Computed properties of Cd6SeSTe4 (C2)

This crystal was built from Hg3SeTe2 (C2; itself made from HgTe by substitution) by replacing 50% of the Se by S in an ordered pattern, then replacing Hg by Cd.

Structure relaxed by HSE06 in our DFT code. Relaxed separately: r2SCAN (our DFT code) and the machine-learned potential PET-OMAD-S.

Computing times, on virtual CPUs of a shared AMD EPYC server
Method | k-points | One run
HSE06 (our DFT code) | 7×4×7 | 3.7 min on 16 CPUs
r2SCAN (our DFT code) | 7×4×7 | 3 min on 2 CPUs
PET-OMAD-S | n/a | under 1 s on 1 CPU
One run is the wall time to compute the 12-atom cell from scratch, at fixed geometry with those k-points, plus any analysis of its bands, orbitals and charges, which differs between methods.

To within 0.02 Å, the relaxed crystal has the higher symmetry I222. In a test of crystals so near a higher symmetry, about one in twenty had stopped over 1 meV per atom short of its minimum. Spin-orbit coupling is left out of the properties listed below, though the crystal holds Te. The formation energy's elemental references include the S8 molecule.

The crystal is monoclinic (C2). Its primitive cell in extended XYZ format, in Å:
12
Lattice="0 4.5314 0 -7.5211 0 0.0018 3.7635 -2.2657 10.1623" pbc="T T T"
S -3.761 4.531 0.001
Se 0 2.265 0
Te 1.852 -1.109 6.881
Te -1.849 1.11 6.882
Te -5.609 1.157 3.283
Te -1.908 3.375 3.282
Cd -5.589 3.435 1.537
Cd -1.933 1.098 1.536
Cd 1.832 1.169 8.627
Cd -1.825 -1.168 8.628
Cd -3.759 -0.002 5.105
Cd 0.001 2.264 5.059

Method | Band gap (eV) | Formation energy (eV/atom) | Volume per atom (Å³) | Bulk modulus (GPa)
HSE06 | 0.70 | −0.520 | 28.86 | n/a
r2SCAN | 0.41 | −0.524 | 28.88 | n/a
PET-OMAD-S | n/a | −0.351 | 27.95 | 50

rVV10 in the program VASP disagrees on the band gap, giving 0.00 eV. optPBE-vdW typically makes a semiconductor's gap 1.0 eV too narrow. OptPBE-vdW in the program VASP disagrees on the band gap, giving 0.00 eV. r2SCAN+rVV10 in our DFT code has no result, as its electronic state failed the program's own checks.

At 0 K, PBEsol in our DFT code finds a vibration that is very soft or unstable.